Relaxed structures from a DFT study of Mo on Li's site in LiTaO3 (R3c)

They can include metastable forms and reference structures, such as a clean host or a free molecule. Learned potentials proposed many of the starting structures, and made any amorphous part.

A periodic cell (Li15MoO48Ta16, charge +3, atomic moments summing to 1.9 μB), relaxed in r2SCAN:
80
Lattice="5.1374 -8.8982 0 -5.1374 -8.8982 0 -5.1374 -2.9661 -9.201" pbc="T T T"
Li -7.664 -16.284 -9.153
Li -2.638 -16.298 -9.177
Li -5.127 -11.923 -9.191
Mo 0.072 -11.844 -9.023
Ta -5.136 -14.828 -8.458
Ta -7.574 -10.314 -8.476
Ta -2.671 -10.305 -8.488
Ta -5.182 -6.068 -8.521
O -4.202 -19.496 -7.564
O -1.503 -11.698 -7.607
O -4.547 -4.325 -7.628
O -4.11 -16.151 -7.522
O -6.784 -15.04 -7.512
O -1.646 -15.026 -7.507
O -4.497 -13.284 -7.521
O -6.706 -11.703 -7.51
O -4.22 -10.573 -7.486
O -7.012 -8.83 -7.502
O -1.929 -8.842 -7.52
O -4.14 -7.245 -7.503
Li -5.136 -17.759 -6.907
Li -7.694 -13.353 -6.903
Li -2.579 -13.342 -6.928
Li -5.121 -8.881 -6.747
Ta -2.582 -16.314 -6.158
Ta -5.136 -11.882 -6.158
Ta -2.559 -7.401 -6.162
Ta -0.009 -11.849 -6.054
O -3.594 -17.644 -5.229
O -3.225 -14.784 -5.197
O -6.141 -13.197 -5.2
O -0.979 -13.215 -5.207
O -3.477 -12.088 -5.215
O -5.765 -10.338 -5.217
O -0.695 -10.333 -5.193
O -3.581 -8.715 -5.222
O -6.073 -7.628 -5.21
O -0.921 -7.617 -5.198
O -3.214 -5.854 -5.23
O -3.487 -3.141 -5.196
Li -5.144 -14.838 -4.639
Li -2.636 -10.367 -4.609
Li -7.676 -10.344 -4.576
Li -5.115 -5.98 -4.633
Ta -2.592 -13.399 -3.89
Ta -5.139 -8.9 -3.874
Ta -0.023 -8.875 -3.876
Ta -2.532 -4.448 -3.882
O -1.651 -18.014 -2.926
O -1.581 -14.676 -2.878
O -4.221 -13.538 -2.898
O 0.935 -13.544 -2.897
O -1.892 -11.842 -2.929
O -4.106 -10.219 -2.932
O 0.992 -10.212 -2.916
O -1.637 -9.09 -2.873
O -4.502 -7.362 -2.917
O 0.659 -7.356 -2.913
O -1.564 -5.783 -2.903
O -1.926 -2.924 -2.904
Li -2.557 -16.342 -2.332
Li -5.144 -11.829 -2.346
Li -2.593 -7.415 -2.335
Li 0.032 -11.854 -2.245
Ta -2.518 -10.504 -1.655
Ta 0.046 -14.764 -1.63
Ta 2.506 -10.37 -1.614
Ta 0.007 -5.945 -1.636
O -0.931 -16.23 -0.588
O -0.631 -13.311 -0.604
O -3.584 -11.706 -0.616
O 1.559 -11.69 -0.618
O -0.928 -10.601 -0.613
O -3.291 -8.893 -0.614
O 1.94 -8.828 -0.62
O -0.977 -7.277 -0.617
O -3.483 -6.178 -0.615
O 1.659 -6.117 -0.617
O -0.68 -4.417 -0.624
O -0.902 -1.643 -0.639

A periodic cell (Li15MoO48Ta16, charge +1, atomic moments summing to 1.9 μB), relaxed in r2SCAN:
80
Lattice="5.1374 -8.8982 0 -5.1374 -8.8982 0 -5.1374 -2.9661 -9.201" pbc="T T T"
Li -7.694 -16.295 -9.177
Li -2.579 -16.313 -9.179
Li -5.138 -11.882 -9.188
Mo 0.016 -11.866 -8.802
Ta -5.137 -14.829 -8.486
Ta -7.643 -10.346 -8.502
Ta -2.646 -10.335 -8.5
Ta -5.138 -6.014 -8.499
O -4.182 -19.36 -7.477
O -4.113 -16.136 -7.526
O -6.78 -15.059 -7.529
O -1.628 -15.017 -7.514
O -4.513 -13.285 -7.534
O -6.723 -11.695 -7.513
O -1.677 -11.73 -7.49
O -4.254 -10.569 -7.525
O -1.913 -8.867 -7.518
O -7.025 -8.816 -7.536
O -4.124 -7.297 -7.527
O -4.396 -4.487 -7.49
Li -5.144 -17.72 -6.859
Li -2.616 -13.382 -6.854
Li -7.643 -13.378 -6.845
Li -5.142 -8.894 -6.834
Ta -2.561 -16.321 -6.184
Ta -5.142 -11.864 -6.179
Ta 0.001 -11.862 -6.175
Ta -2.569 -7.422 -6.179
O -3.573 -17.625 -5.223
O -3.212 -14.777 -5.23
O -6.146 -13.195 -5.23
O -0.992 -13.208 -5.201
O -3.499 -12.078 -5.22
O -5.779 -10.331 -5.223
O -0.667 -10.334 -5.191
O -3.568 -8.739 -5.218
O -6.056 -7.621 -5.219
O -0.913 -7.622 -5.226
O -3.198 -5.884 -5.226
O -3.477 -3.149 -5.194
Li -2.559 -19.25 -4.588
Li -5.133 -14.833 -4.615
Li -2.594 -10.39 -4.604
Li -5.117 -5.948 -4.604
Ta -2.555 -13.374 -3.905
Ta -5.137 -8.898 -3.877
Ta -0.025 -8.903 -3.901
Ta -2.563 -4.425 -3.899
O -1.65 -18.011 -2.933
O -1.582 -14.682 -2.891
O -4.21 -13.553 -2.926
O 0.925 -13.554 -2.922
O -1.921 -11.82 -2.927
O -4.123 -10.221 -2.93
O 1.007 -10.215 -2.92
O -1.644 -9.085 -2.893
O -4.494 -7.36 -2.932
O 0.647 -7.369 -2.927
O -1.567 -5.766 -2.922
O -1.902 -2.926 -2.895
Li -5.115 -11.859 -2.314
Li 0.005 -11.863 -2.297
Li -2.585 -7.405 -2.304
Li 2.554 -7.435 -2.324
Ta 0.019 -14.8 -1.61
Ta -2.546 -10.428 -1.621
Ta 2.531 -10.381 -1.611
Ta -0.002 -5.935 -1.641
O -0.96 -16.175 -0.599
O -0.639 -13.297 -0.628
O -3.582 -11.709 -0.638
O 1.569 -11.702 -0.624
O -0.921 -10.59 -0.625
O -3.232 -8.864 -0.616
O 1.935 -8.833 -0.64
O -0.988 -7.253 -0.624
O -3.48 -6.145 -0.635
O 1.645 -6.127 -0.625
O -0.644 -4.408 -0.629
O -0.917 -1.647 -0.604

A periodic cell (Li15MoO48Ta16, charge -1), relaxed in r2SCAN:
80
Lattice="5.1374 -8.8982 0 -5.1374 -8.8982 0 -5.1374 -2.9661 -9.201" pbc="T T T"
Li -5.153 -11.805 -9.164
Li -7.662 -7.438 -9.169
Li -2.622 -7.441 -9.174
Mo -0.012 -11.871 -8.723
Ta -5.148 -14.828 -8.507
Ta -7.874 -10.471 -8.516
Ta -2.432 -10.478 -8.512
Ta -5.143 -5.75 -8.514
O -4.128 -16.116 -7.536
O -6.772 -15.071 -7.539
O -1.62 -14.989 -7.52
O -4.539 -13.303 -7.538
O -6.77 -11.692 -7.518
O -4.21 -10.633 -7.533
O -1.912 -8.909 -7.519
O -7.121 -8.847 -7.528
O -4.119 -7.21 -7.521
O -4.265 -4.412 -7.352
O -4.326 -19.288 -7.349
O -1.707 -11.89 -7.34
Li -5.144 -8.895 -7.077
Li -2.678 -13.451 -6.803
Li -7.574 -13.376 -6.797
Li -0.046 -8.76 -6.799
Ta -2.53 -16.368 -6.243
Ta -5.127 -11.798 -6.235
Ta -2.647 -7.433 -6.243
Ta -0.012 -11.867 -6.078
O -6.155 -13.184 -5.251
O -3.592 -17.592 -5.207
O -3.215 -14.78 -5.247
O -3.534 -12.094 -5.2
O -5.813 -10.321 -5.236
O -3.585 -8.761 -5.236
O -6.053 -7.608 -5.228
O -0.936 -7.627 -5.241
O -3.18 -5.9 -5.205
O -0.969 -13.234 -5.125
O -0.712 -10.348 -5.126
O -3.481 -3.114 -5.125
Li -2.583 -19.233 -4.591
Li -2.617 -10.407 -4.595
Li -5.099 -5.951 -4.601
Li -0.01 -5.932 -4.577
Ta -2.61 -13.417 -3.91
Ta -5.148 -8.897 -3.899
Ta -0.053 -8.839 -3.911
Ta -2.511 -4.442 -3.909
O -1.672 -17.988 -2.959
O -4.15 -10.24 -2.959
O -4.48 -7.364 -2.958
O -1.596 -14.697 -2.893
O -4.219 -13.574 -2.899
O 0.933 -13.557 -2.942
O -1.939 -11.835 -2.943
O 0.984 -10.205 -2.943
O -1.671 -9.075 -2.896
O 0.618 -7.361 -2.903
O -1.554 -5.753 -2.902
O -1.9 -2.92 -2.9
Li -0.007 -11.866 -2.358
Li -2.551 -7.381 -2.273
Li 2.522 -7.402 -2.268
Li 0.002 -2.995 -2.267
Ta -2.552 -10.444 -1.656
Ta 2.492 -10.375 -1.653
Ta 0.026 -14.78 -1.648
Ta -0.009 -5.935 -1.503
O -0.934 -16.187 -0.686
O 1.56 -11.712 -0.65
O -3.287 -8.905 -0.686
O -0.947 -1.609 -0.686
O -0.666 -13.303 -0.649
O -3.584 -11.718 -0.649
O -0.934 -10.577 -0.641
O 1.898 -8.844 -0.648
O -1.054 -7.243 -0.599
O 1.649 -6.175 -0.595
O -3.492 -6.13 -0.642
O -0.62 -4.378 -0.592

A periodic cell (Li15MoO48Ta16, charge +5), relaxed in r2SCAN:
80
Lattice="5.1374 -8.8982 0 -5.1374 -8.8982 0 -5.1374 -2.9661 -9.201" pbc="T T T"
Li -5.182 -11.828 -9.2
Li -2.584 -7.468 -9.18
Li -7.651 -7.396 -9.175
Ta -5.137 -14.833 -8.455
Ta -2.643 -10.421 -8.403
Ta -7.712 -10.298 -8.406
Ta -5.067 -5.968 -8.406
Li -5.135 -8.89 -7.571
O -4.127 -16.146 -7.454
O -1.601 -15.023 -7.473
O -4.497 -13.309 -7.451
O -6.73 -11.674 -7.481
O -1.931 -8.896 -7.473
O -7.04 -8.827 -7.456
O -4.118 -7.282 -7.461
O -4.179 -19.434 -7.389
O -6.777 -15.043 -7.448
O -1.631 -11.705 -7.391
O -4.25 -10.581 -7.448
O -4.454 -4.451 -7.402
Li -2.567 -13.369 -6.897
Li -7.684 -13.33 -6.907
Li -0.017 -8.888 -6.889
Ta -0.006 -11.872 -6.266
Ta -2.622 -16.288 -6.179
Ta -5.133 -11.932 -6.192
Ta -2.519 -7.378 -6.184
O -3.23 -14.761 -5.192
O -6.155 -13.22 -5.199
O -0.899 -7.619 -5.186
O -3.537 -17.586 -5.133
O -1.006 -13.121 -5.111
O -3.556 -12.064 -5.128
O -5.868 -10.384 -5.135
O -0.575 -10.366 -5.108
O -3.498 -8.79 -5.138
O -6.055 -7.544 -5.131
O -3.191 -5.946 -5.125
O -3.554 -3.212 -5.099
Li -2.487 -10.462 -4.907
Li -7.82 -10.407 -4.922
Li -5.111 -5.832 -4.894
Li -0.001 -5.931 -4.527
Ta -5.135 -8.917 -4.208
Ta -2.598 -13.433 -3.891
Ta -0.065 -8.833 -3.887
Ta -2.48 -4.421 -3.894
Li 0.005 -11.855 -3.438
O -4.206 -13.564 -2.857
O 0.934 -13.525 -2.895
O -1.906 -11.833 -2.912
O 0.98 -10.223 -2.899
O 0.636 -7.362 -2.866
O -1.556 -5.757 -2.861
O -1.578 -14.676 -2.808
O -1.641 -9.08 -2.799
O -1.9 -2.926 -2.809
O -1.458 -17.974 -2.669
O -4.244 -10.077 -2.681
O -4.568 -7.547 -2.665
Li -2.524 -7.357 -2.3
Li 2.505 -7.396 -2.308
Li 0.024 -3.027 -2.283
Ta 0.058 -14.604 -1.641
Ta -2.411 -10.544 -1.646
Ta 2.352 -10.446 -1.642
Ta -0.005 -5.935 -1.562
Mo -5.142 -8.885 -1.257
O -3.555 -11.67 -0.574
O -3.447 -8.906 -0.565
O 1.96 -8.882 -0.572
O -1.053 -7.227 -0.555
O -3.531 -6.149 -0.571
O -0.593 -4.372 -0.555
O -0.841 -1.472 -0.572
O -0.85 -16.324 -0.55
O -0.689 -13.333 -0.491
O 1.603 -11.729 -0.503
O -0.926 -10.551 -0.5
O 1.638 -6.196 -0.541

A periodic cell (Li15MoO48Ta16, atomic moments summing to 0.9 μB), relaxed in r2SCAN:
80
Lattice="5.1374 -8.8982 0 -5.1374 -8.8982 0 -5.1374 -2.9661 -9.201" pbc="T T T"
Li -5.159 -11.863 -9.191
Li -7.671 -7.44 -9.173
Li -2.587 -7.41 -9.17
Mo 0.127 -11.904 -8.766
Ta -5.135 -14.825 -8.499
Ta -7.791 -10.466 -8.508
Ta -2.61 -10.368 -8.493
Ta -5.114 -5.812 -8.536
O -4.117 -16.118 -7.537
O -6.761 -15.048 -7.525
O -1.604 -14.99 -7.536
O -4.513 -13.279 -7.546
O -1.624 -11.768 -7.502
O -6.744 -11.72 -7.509
O -4.232 -10.583 -7.526
O -1.923 -8.875 -7.518
O -7.092 -8.847 -7.527
O -4.103 -7.228 -7.531
O -4.28 -19.302 -7.384
O -4.313 -4.447 -7.344
Li -5.163 -8.87 -6.938
Li -7.599 -13.382 -6.788
Li -2.604 -13.386 -6.85
Li -0.036 -8.775 -6.831
Ta -2.521 -16.353 -6.251
Ta -5.147 -11.861 -6.186
Ta -2.63 -7.411 -6.218
Ta 0.023 -11.84 -6.1
O -3.2 -14.776 -5.253
O -3.578 -17.591 -5.217
O -6.147 -13.192 -5.222
O -0.985 -13.199 -5.183
O -3.509 -12.085 -5.225
O -5.79 -10.331 -5.241
O -0.697 -10.335 -5.152
O -3.576 -8.746 -5.231
O -6.041 -7.617 -5.235
O -0.929 -7.619 -5.241
O -3.187 -5.879 -5.199
O -3.472 -3.111 -5.13
Li -2.562 -19.217 -4.593
Li -5.128 -14.839 -4.596
Li -2.6 -10.397 -4.608
Li -5.119 -5.942 -4.603
Ta -2.59 -13.424 -3.92
Ta -5.138 -8.901 -3.893
Ta -0.028 -8.849 -3.92
Ta -2.553 -4.442 -3.869
O -1.661 -18 -2.961
O -1.91 -11.843 -2.959
O -4.13 -10.244 -2.963
O -1.584 -14.702 -2.894
O -4.212 -13.567 -2.922
O 0.924 -13.566 -2.91
O 1.001 -10.202 -2.937
O -1.65 -9.087 -2.912
O -4.492 -7.373 -2.932
O 0.631 -7.357 -2.912
O -1.564 -5.765 -2.893
O -1.895 -2.93 -2.89
Li -5.117 -11.889 -2.304
Li 0.006 -11.868 -2.321
Li -2.568 -7.414 -2.282
Li 2.532 -7.433 -2.315
Ta -2.524 -10.462 -1.681
Ta 0.008 -14.821 -1.599
Ta 2.509 -10.374 -1.637
Ta -0.027 -5.932 -1.553
O -3.556 -11.733 -0.661
O -0.911 -10.596 -0.653
O -3.214 -8.89 -0.715
O -0.913 -1.612 -0.682
O -0.928 -16.216 -0.577
O -0.651 -13.314 -0.626
O 1.575 -11.707 -0.639
O 1.926 -8.835 -0.642
O -1.007 -7.247 -0.593
O -3.491 -6.157 -0.638
O 1.67 -6.154 -0.616
O -0.614 -4.391 -0.608

A periodic cell (Li15MoO48Ta16, charge +2, atomic moments summing to 2.8 μB), relaxed in r2SCAN:
80
Lattice="5.1374 -8.8982 0 -5.1374 -8.8982 0 -5.1374 -2.9661 -9.201" pbc="T T T"
Li -7.669 -16.285 -9.168
Li -2.61 -16.3 -9.173
Li -5.127 -11.906 -9.181
Mo 0.006 -11.864 -8.989
Ta -5.138 -14.829 -8.471
Ta -7.609 -10.341 -8.495
Ta -2.653 -10.319 -8.493
Ta -5.148 -6.038 -8.495
O -4.224 -19.483 -7.562
O -1.56 -11.712 -7.559
O -4.483 -4.389 -7.565
O -4.116 -16.145 -7.521
O -6.785 -15.05 -7.521
O -1.636 -15.03 -7.509
O -4.501 -13.286 -7.526
O -6.709 -11.698 -7.508
O -4.23 -10.573 -7.505
O -1.918 -8.854 -7.517
O -7.038 -8.839 -7.511
O -4.134 -7.276 -7.507
Li -5.129 -17.766 -6.897
Li -7.684 -13.362 -6.89
Li -2.588 -13.356 -6.899
Li -5.136 -8.896 -6.776
Ta -2.573 -16.312 -6.169
Ta -5.136 -11.876 -6.168
Ta -2.561 -7.414 -6.167
Ta 0 -11.865 -6.078
O -3.585 -17.641 -5.229
O -3.214 -14.776 -5.213
O -6.142 -13.195 -5.211
O -0.977 -13.21 -5.198
O -3.481 -12.08 -5.222
O -5.766 -10.334 -5.219
O -0.673 -10.342 -5.199
O -3.572 -8.727 -5.216
O -6.066 -7.628 -5.214
O -0.913 -7.62 -5.209
O -3.206 -5.868 -5.232
O -3.482 -3.14 -5.197
Li -5.135 -14.831 -4.63
Li -2.611 -10.377 -4.591
Li -7.677 -10.346 -4.581
Li -5.117 -5.97 -4.6
Ta -2.584 -13.374 -3.883
Ta -5.137 -8.898 -3.872
Ta -0.013 -8.875 -3.882
Ta -2.543 -4.451 -3.88
O -1.651 -18.013 -2.926
O -1.577 -14.664 -2.898
O -4.226 -13.542 -2.909
O 0.928 -13.54 -2.922
O -1.914 -11.825 -2.928
O -4.12 -10.218 -2.923
O 0.994 -10.221 -2.923
O -1.634 -9.094 -2.899
O -4.496 -7.356 -2.927
O 0.662 -7.361 -2.913
O -1.568 -5.784 -2.907
O -1.917 -2.927 -2.907
Li -2.55 -16.326 -2.318
Li 0.005 -11.861 -2.26
Li -5.134 -11.84 -2.322
Li -2.59 -7.423 -2.313
Ta 0.036 -14.781 -1.616
Ta -2.538 -10.442 -1.619
Ta 2.507 -10.379 -1.616
Ta 0.001 -5.935 -1.624
O -0.989 -16.154 -0.634
O -0.634 -13.294 -0.622
O -3.583 -11.706 -0.622
O 1.561 -11.701 -0.621
O -0.919 -10.594 -0.618
O -3.214 -8.858 -0.636
O 1.936 -8.833 -0.627
O -0.977 -7.268 -0.614
O -3.478 -6.149 -0.622
O 1.645 -6.113 -0.611
O -0.662 -4.413 -0.617
O -0.926 -1.679 -0.63

A periodic cell (Li15MoO48Ta16, charge +4, atomic moments summing to 0.9 μB), relaxed in r2SCAN:
80
Lattice="5.1374 -8.8982 0 -5.1374 -8.8982 0 -5.1374 -2.9661 -9.201" pbc="T T T"
Li -7.647 -16.288 -9.16
Li -2.636 -16.287 -9.171
Mo 0.016 -11.798 -9.032
Ta -5.135 -14.827 -8.452
Ta -7.544 -10.322 -8.494
Ta -2.725 -10.304 -8.456
Ta -5.171 -6.075 -8.512
O -4.224 -19.553 -7.615
O -1.522 -11.689 -7.591
O -4.577 -4.3 -7.646
O -4.109 -16.152 -7.52
O -6.783 -15.047 -7.509
O -1.643 -15.034 -7.507
O -4.497 -13.277 -7.523
O -6.709 -11.71 -7.507
O -4.262 -10.548 -7.473
O -1.924 -8.854 -7.524
O -7.027 -8.849 -7.496
O -4.141 -7.246 -7.494
Li -5.134 -17.762 -6.912
Li -7.699 -13.354 -6.932
Li -2.582 -13.357 -6.936
Li -5.139 -8.868 -6.72
Ta -2.587 -16.317 -6.157
Ta -2.559 -7.399 -6.158
Ta -5.131 -11.884 -6.15
Ta -0.018 -11.867 -6.035
O -3.606 -17.648 -5.23
O -3.221 -14.791 -5.186
O -6.129 -13.212 -5.197
O -0.976 -13.235 -5.193
O -3.474 -12.096 -5.211
O -5.764 -10.35 -5.203
O -0.692 -10.343 -5.186
O -3.583 -8.716 -5.224
O -6.076 -7.642 -5.215
O -0.925 -7.62 -5.19
O -3.208 -5.854 -5.219
O -3.479 -3.14 -5.209
Li -5.113 -6.003 -4.658
Li -2.538 -19.227 -4.594
Li -5.136 -14.85 -4.645
Li -2.641 -10.368 -4.613
Ta -2.587 -13.41 -3.883
Ta -5.136 -8.901 -3.874
Ta -0.033 -8.867 -3.879
Ta -2.493 -4.432 -3.904
O -1.646 -18.006 -2.92
O -1.577 -14.687 -2.857
O -4.221 -13.543 -2.894
O 0.94 -13.494 -2.907
O -1.895 -11.853 -2.917
O -4.103 -10.218 -2.931
O 1 -10.202 -2.9
O -1.637 -9.097 -2.862
O 0.644 -7.352 -2.911
O -4.502 -7.349 -2.923
O -1.57 -5.771 -2.897
O -1.909 -2.917 -2.893
Li -2.58 -16.341 -2.367
Li -5.125 -11.826 -2.351
Li -2.583 -7.412 -2.368
Li 0.021 -11.82 -2.232
Ta 0.106 -14.699 -1.694
Ta -2.523 -10.514 -1.657
Ta 2.493 -10.364 -1.632
Ta 0.009 -5.931 -1.639
O -0.874 -16.314 -0.563
O -0.617 -13.326 -0.599
O -3.586 -11.711 -0.608
O 1.575 -11.678 -0.609
O -0.932 -10.613 -0.612
O -3.351 -8.916 -0.588
O 1.961 -8.82 -0.611
O -0.982 -7.288 -0.629
O -3.485 -6.184 -0.617
O 1.66 -6.128 -0.615
O -0.681 -4.399 -0.626
O -0.851 -1.556 -0.616
Li 0.007 -8.979 -0.007

A periodic cell (Li15MoO48Ta16, charge +4, atomic moments summing to 0.9 μB), relaxed in r2SCAN:
80
Lattice="5.1374 -8.8982 0 -5.1374 -8.8982 0 -5.1374 -2.9661 -9.201" pbc="T T T"
Li -2.622 -7.45 -9.152
Li -7.663 -7.419 -9.177
Ta -5.138 -14.834 -8.456
Ta -2.608 -10.418 -8.435
Ta -7.711 -10.303 -8.408
Ta -5.106 -5.915 -8.444
O -4.128 -16.153 -7.453
O -1.605 -15.032 -7.459
O -6.732 -11.682 -7.491
O -4.244 -10.594 -7.468
Li -5.104 -8.868 -7.526
O -1.94 -8.885 -7.478
O -7.03 -8.83 -7.465
O -4.11 -7.237 -7.487
O -4.186 -19.436 -7.406
O -6.765 -15.029 -7.433
O -4.49 -13.316 -7.445
O -1.631 -11.699 -7.391
O -4.446 -4.433 -7.418
Li -2.559 -13.366 -6.901
Li -7.687 -13.327 -6.897
Li -0.026 -8.887 -6.882
Ta -0.008 -11.875 -6.264
Ta -2.612 -16.294 -6.18
Ta -5.13 -11.921 -6.208
Ta -2.533 -7.376 -6.195
O -3.238 -14.769 -5.194
O -6.164 -13.206 -5.204
O -3.507 -8.794 -5.16
O -0.911 -7.637 -5.183
O -3.53 -17.598 -5.14
O -1.013 -13.137 -5.135
O -3.554 -12.056 -5.133
O -5.874 -10.382 -5.143
O -0.567 -10.374 -5.102
O -6.057 -7.559 -5.128
O -3.207 -5.946 -5.128
O -3.562 -3.21 -5.095
Li -2.48 -10.449 -4.87
Li 2.456 -10.417 -4.781
Li -5.122 -5.847 -4.792
Li -0.022 -5.939 -4.546
Ta -5.128 -8.935 -4.192
Ta -2.609 -13.429 -3.901
Ta -0.033 -8.842 -3.874
Ta -2.498 -4.434 -3.891
Li 0.042 -11.846 -3.421
O -4.211 -13.551 -2.86
O 0.924 -13.546 -2.888
O -1.876 -11.846 -2.924
O 1.039 -10.198 -2.898
O 0.648 -7.351 -2.871
O -1.557 -5.767 -2.874
O -1.585 -14.669 -2.833
O -1.624 -9.096 -2.807
O -1.916 -2.937 -2.828
O -1.429 -17.987 -2.671
O -4.21 -10.128 -2.727
O -4.552 -7.501 -2.694
Li -2.519 -7.368 -2.324
Li 2.528 -7.408 -2.284
Li 0.005 -2.999 -2.295
Ta -2.406 -10.562 -1.656
Ta 0.022 -14.626 -1.612
Ta 2.417 -10.452 -1.581
Ta -0.009 -5.928 -1.56
Mo -5.079 -8.852 -1.289
O -0.951 -16.257 -0.585
O -3.548 -11.675 -0.583
O -3.39 -8.915 -0.588
O 1.925 -8.876 -0.576
O -1.064 -7.229 -0.572
O -3.548 -6.147 -0.554
O -0.612 -4.378 -0.558
O -0.714 -13.323 -0.485
O 1.601 -11.747 -0.5
O -0.917 -10.555 -0.503
O 1.614 -6.173 -0.532
O -0.908 -1.54 -0.542
Li -0.037 -8.852 -0.009

A periodic cell (Li37MoO114Ta38, charge +3, atomic moments summing to 1.9 μB), relaxed in r2SCAN:
190
Lattice="7.706 10.3812 4.6005 12.8434 -1.483 -4.6005 -5.1374 11.8642 -4.6005" pbc="T T T"
Mo 7.772 10.404 -9.053
O 8.298 9.023 -7.662
O 6.205 10.537 -7.652
O 8.627 11.653 -7.609
Li 5.131 8.9 -6.902
Li 10.287 8.896 -6.883
Li 7.712 13.37 -6.895
Ta 10.294 5.941 -6.179
Ta 2.558 10.353 -6.173
Ta 10.257 14.859 -6.171
Ta 7.699 10.399 -6.085
O 9.62 7.486 -5.262
O 4.233 10.174 -5.258
O 9.26 13.498 -5.259
O 12.197 2.997 -5.231
O 9.269 4.619 -5.238
O 6.788 5.721 -5.242
O 11.923 5.725 -5.225
O 4.499 7.469 -5.243
O 1.563 9.048 -5.224
O 6.717 9.046 -5.249
O 11.829 9.063 -5.245
O -0.928 10.179 -5.237
O 9.359 10.2 -5.245
O 1.926 11.904 -5.232
O 7.025 11.919 -5.238
O 12.2 11.92 -5.239
O 4.126 13.502 -5.241
O 6.786 14.618 -5.244
O 11.912 14.624 -5.228
O 9.622 16.37 -5.222
O 11.847 17.96 -5.232
Li 10.28 2.997 -4.597
Li 2.566 7.406 -4.575
Li 7.71 7.4 -4.566
Li 12.847 7.418 -4.578
Li 0.016 11.84 -4.596
Li 5.113 11.868 -4.553
Li 10.286 11.881 -4.562
Li 7.701 16.32 -4.574
Li 12.799 16.298 -4.592
Ta 15.38 17.656 -3.964
Ta 10.156 0.067 -3.935
Ta 7.725 4.449 -3.901
Ta 12.848 4.446 -3.878
Ta -0.009 8.896 -3.875
Ta 5.111 8.894 -3.879
Ta 10.288 8.881 -3.878
Ta 2.555 13.322 -3.902
Ta -2.433 13.428 -3.916
Ta 7.713 13.376 -3.874
Ta 12.831 13.364 -3.897
Ta 10.276 17.806 -3.876
O -1.584 12.022 -2.951
O 8.617 -0.188 -2.919
O 5.774 1.531 -2.938
O 10.929 1.513 -2.947
O 3.568 3.128 -2.941
O 8.711 3.115 -2.948
O 13.865 3.114 -2.946
O 6.055 4.245 -2.938
O 11.194 4.226 -2.941
O 3.209 5.988 -2.942
O 8.351 5.976 -2.939
O 13.487 5.971 -2.93
O 0.993 7.579 -2.929
O 6.14 7.582 -2.945
O 11.278 7.565 -2.936
O -1.667 8.692 -2.941
O 3.476 8.695 -2.936
O 8.627 8.689 -2.946
O 13.757 8.684 -2.938
O 0.632 10.437 -2.94
O 5.777 10.43 -2.947
O 10.912 10.427 -2.942
O 16.052 10.426 -2.94
O 3.569 12.025 -2.937
O 8.71 12.03 -2.947
O 13.844 12.022 -2.933
O 0.91 13.145 -2.943
O 6.065 13.14 -2.937
O 11.197 13.143 -2.935
O 16.335 13.136 -2.935
O -1.875 14.893 -2.922
O 3.219 14.875 -2.94
O 8.359 14.89 -2.933
O 13.495 14.886 -2.946
O 1.008 16.474 -2.941
O 6.145 16.466 -2.94
O 11.288 16.479 -2.939
O 16.4 16.475 -2.93
O 3.493 17.592 -2.937
O 8.635 17.592 -2.926
O 13.766 17.609 -2.95
O 10.925 19.347 -2.942
Li 7.681 1.497 -2.257
Li 10.277 5.924 -2.299
Li 15.394 5.925 -2.285
Li -0.006 5.963 -2.283
Li 5.137 5.951 -2.282
Li 2.561 10.382 -2.284
Li 7.705 10.381 -2.282
Li 12.825 10.371 -2.281
Li 5.154 14.813 -2.277
Li 10.277 14.836 -2.29
Li 15.411 14.81 -2.259
Li 7.745 19.259 -2.286
Li 0.032 14.844 -2.246
Ta 0.045 3.045 -1.67
Ta 5.197 20.64 -1.692
Ta 10.28 2.935 -1.606
Ta 5.16 3.003 -1.629
Ta 2.56 7.41 -1.583
Ta 7.704 7.413 -1.597
Ta 12.849 7.411 -1.582
Ta 17.912 7.412 -1.65
Ta -0.011 11.87 -1.594
Ta 5.139 11.86 -1.593
Ta 10.272 11.863 -1.595
Ta 15.368 11.863 -1.628
Ta 2.592 16.261 -1.636
Ta 7.702 16.323 -1.579
Ta 12.857 16.326 -1.599
O 4.13 1.619 -0.663
O 17.089 11.662 -0.663
O 1.893 17.846 -0.663
O 1.675 20.609 -0.681
O 1.833 0.002 -0.642
O 1.646 2.734 -0.64
O 6.775 2.75 -0.642
O 4.48 4.488 -0.633
O 9.616 4.479 -0.642
O 1.549 6.088 -0.643
O 6.689 6.096 -0.642
O 11.835 6.083 -0.642
O 4.207 7.204 -0.632
O 9.351 7.197 -0.637
O 14.497 7.199 -0.637
O 1.921 8.948 -0.637
O 7.064 8.944 -0.641
O 12.201 8.938 -0.626
O 17.34 8.949 -0.639
O 4.128 10.545 -0.635
O 9.268 10.543 -0.643
O 14.419 10.539 -0.626
O 19.618 10.453 -0.627
O 11.92 11.642 -0.636
O 1.641 11.665 -0.637
O 6.786 11.652 -0.642
O 4.506 13.4 -0.636
O 9.634 13.398 -0.635
O 14.779 13.389 -0.64
O 1.563 14.998 -0.642
O 6.707 14.996 -0.622
O 11.851 14.99 -0.637
O 4.212 16.113 -0.628
O 9.354 16.106 -0.633
O 7.06 17.857 -0.639
O 4.134 19.435 -0.638
Li 7.678 4.446 -0.005
Li 2.557 4.484 0.016
Li 5.139 8.897 -0.018
Li 10.263 8.898 -0.043
Li 15.386 8.874 0.016
Li 7.707 13.336 -0.032
Li 12.852 13.328 0
Li 2.578 13.354 0.004
Li 5.162 17.783 0.027
Ta 5.13 5.925 0.706
Ta 10.255 5.866 0.659
Ta 2.543 10.399 0.685
Ta 7.704 10.376 0.696
Ta 12.845 10.378 0.71
Ta 5.134 14.833 0.71
Ta 10.319 14.842 0.673
O 10.944 7.433 1.648
O 3.484 5.721 1.672
O 5.773 7.462 1.666
O 3.558 9.058 1.662
O 8.718 9.053 1.653
O 13.857 9.058 1.671
O 6.056 10.174 1.656
O 11.193 10.172 1.683
O 8.35 11.908 1.662
O 6.138 13.501 1.685
O 8.636 14.637 1.672
O 5.77 16.372 1.668
Li 7.693 7.42 2.232
Li 5.124 11.852 2.24
Li 10.28 11.872 2.235
